Relaxed structures: TiCo2Al

In TiCo2Al, one Ti atom in 8 was replaced by Mn or Zr. All runs used one cell of 32 atoms, in which the atoms and the lattice relaxed.

Mn substituting for Ti in TiCo2Al (Fm-3m), 1 in 8, spin-polarized, relaxed in PBEsol:
{"group": "Fm-3m", "cell": {"a": 11.493}, "sites": [["Al", "8c", 0.25, 0.25, 0.25], ["Al", "24e", 0, 0, 0.2477], ["Co", "32f", 0.1243, 0.1243, 0.3757], ["Co", "32f", 0.1245, 0.1245, 0.1245], ["Mn", "4a", 0, 0, 0], ["Ti", "4b", 0, 0, 0.5], ["Ti", "24d", 0, 0.25, 0.25]]}

Mn substituting for Ti in TiCo2Al (Fm-3m), 1 in 8, spin-polarized, relaxed in r2SCAN:
{"group": "Fm-3m", "cell": {"a": 11.567}, "sites": [["Al", "8c", 0.25, 0.25, 0.25], ["Al", "24e", 0, 0, 0.2476], ["Co", "32f", 0.1242, 0.1242, 0.3758], ["Co", "32f", 0.1249, 0.1249, 0.1249], ["Mn", "4a", 0, 0, 0], ["Ti", "4b", 0, 0, 0.5], ["Ti", "24d", 0, 0.25, 0.25]]}

Zr substituting for Ti in TiCo2Al (Fm-3m), 1 in 8, spin-polarized, relaxed in PBEsol:
{"group": "Fm-3m", "cell": {"a": 11.586}, "sites": [["Al", "8c", 0.25, 0.25, 0.25], ["Al", "24e", 0, 0, 0.2524], ["Co", "32f", 0.1251, 0.1251, 0.3749], ["Co", "32f", 0.1278, 0.1278, 0.1278], ["Ti", "4b", 0, 0, 0.5], ["Ti", "24d", 0, 0.25, 0.25], ["Zr", "4a", 0, 0, 0]]}

Zr substituting for Ti in TiCo2Al (Fm-3m), 1 in 8, spin-polarized, relaxed in r2SCAN:
{"group": "Fm-3m", "cell": {"a": 11.664}, "sites": [["Al", "8c", 0.25, 0.25, 0.25], ["Al", "24e", 0, 0, 0.2525], ["Co", "32f", 0.1251, 0.1251, 0.3749], ["Co", "32f", 0.1278, 0.1278, 0.1278], ["Ti", "4b", 0, 0, 0.5], ["Ti", "24d", 0, 0.25, 0.25], ["Zr", "4a", 0, 0, 0]]}
